Relaxed structures: BaCa2La

In BaCa2La, every Ca atom was replaced by Na, Sc or Sr. Each began in the structure of BaCa2La, and the atoms and the lattice relaxed within its symmetry.

BaCa2La (P4/mmm), relaxed in r2SCAN (our DFT code):
{"group": "P4/mmm", "cell": {"a": 4.397, "c": 9.642}, "sites": [["Ba", "1a", 0, 0, 0], ["Ca", "2h", 0.5, 0.5, 0.2811], ["La", "1b", 0, 0, 0.5]]}

BaCa2La (P4/mmm), relaxed in MS1 (VASP):
{"group": "P4/mmm", "cell": {"a": 4.435, "c": 9.622}, "sites": [["Ba", "1a", 0, 0, 0], ["Ca", "2h", 0.5, 0.5, 0.2788], ["La", "1b", 0, 0, 0.5]]}

BaCa2La (P4/mmm), relaxed in BLYP (SIESTA) (doubtful: it relaxed to a cell whose proportions differ from the given one's by over 8%):
{"group": "P4/mmm", "cell": {"a": 4.455, "c": 9.034}, "sites": [["Ba", "1a", 0, 0, 0], ["Ca", "2h", 0.5, 0.5, 0.2721], ["La", "1b", 0, 0, 0.5]]}

BaNa2La (P4/mmm), relaxed in r2SCAN (our DFT code):
{"group": "P4/mmm", "cell": {"a": 3.708, "c": 12.477}, "sites": [["Ba", "1a", 0, 0, 0], ["La", "1b", 0, 0, 0.5], ["Na", "2h", 0.5, 0.5, 0.263]]}

BaNa2La (P4/mmm), relaxed in MS1 (VASP):
{"group": "P4/mmm", "cell": {"a": 3.733, "c": 12.445}, "sites": [["Ba", "1a", 0, 0, 0], ["La", "1b", 0, 0, 0.5], ["Na", "2h", 0.5, 0.5, 0.2618]]}

BaNa2La (P4/mmm), relaxed in BLYP (SIESTA):
{"group": "P4/mmm", "cell": {"a": 3.783, "c": 12.009}, "sites": [["Ba", "1a", 0, 0, 0], ["La", "1b", 0, 0, 0.5], ["Na", "2h", 0.5, 0.5, 0.2612]]}

BaSr2La (P4/mmm), relaxed in r2SCAN (our DFT code):
{"group": "P4/mmm", "cell": {"a": 4.526, "c": 10.267}, "sites": [["Ba", "1a", 0, 0, 0], ["La", "1b", 0, 0, 0.5], ["Sr", "2h", 0.5, 0.5, 0.281]]}

BaSr2La (P4/mmm), relaxed in MS1 (VASP):
{"group": "P4/mmm", "cell": {"a": 4.483, "c": 10.674}, "sites": [["Ba", "1a", 0, 0, 0], ["La", "1b", 0, 0, 0.5], ["Sr", "2h", 0.5, 0.5, 0.281]]}

BaSr2La (P4/mmm), relaxed in BLYP (SIESTA) (doubtful: it relaxed to a cell whose proportions differ from the given one's by over 8%):
{"group": "P4/mmm", "cell": {"a": 4.613, "c": 9.425}, "sites": [["Ba", "1a", 0, 0, 0], ["La", "1b", 0, 0, 0.5], ["Sr", "2h", 0.5, 0.5, 0.2676]]}

BaNa2La (P4/mmm), held on the lattice of BaCa2La, relaxed in PBEsol (our DFT code):
{"group": "P4/mmm", "cell": {"a": 4.284, "c": 9.391}, "sites": [["Ba", "1a", 0, 0, 0], ["La", "1b", 0, 0, 0.5], ["Na", "2h", 0.5, 0.5, 0.2727]]}

BaNa2La (P4/mmm), held on the lattice of BaCa2La, relaxed in r2SCAN (our DFT code):
{"group": "P4/mmm", "cell": {"a": 4.398, "c": 9.64}, "sites": [["Ba", "1a", 0, 0, 0], ["La", "1b", 0, 0, 0.5], ["Na", "2h", 0.5, 0.5, 0.2766]]}

BaNa2La (P4/mmm), held on the lattice of BaCa2La, relaxed in MS1 (VASP):
{"group": "P4/mmm", "cell": {"a": 4.426, "c": 9.704}, "sites": [["Ba", "1a", 0, 0, 0], ["La", "1b", 0, 0, 0.5], ["Na", "2h", 0.5, 0.5, 0.275]]}

BaNa2La (P4/mmm), held on the lattice of BaCa2La, relaxed in BLYP (SIESTA) (doubtful: it relaxed to a cell whose proportions differ from the given one's by over 8%):
{"group": "P4/mmm", "cell": {"a": 4.456, "c": 9.032}, "sites": [["Ba", "1a", 0, 0, 0], ["La", "1b", 0, 0, 0.5], ["Na", "2h", 0.5, 0.5, 0.2715]]}
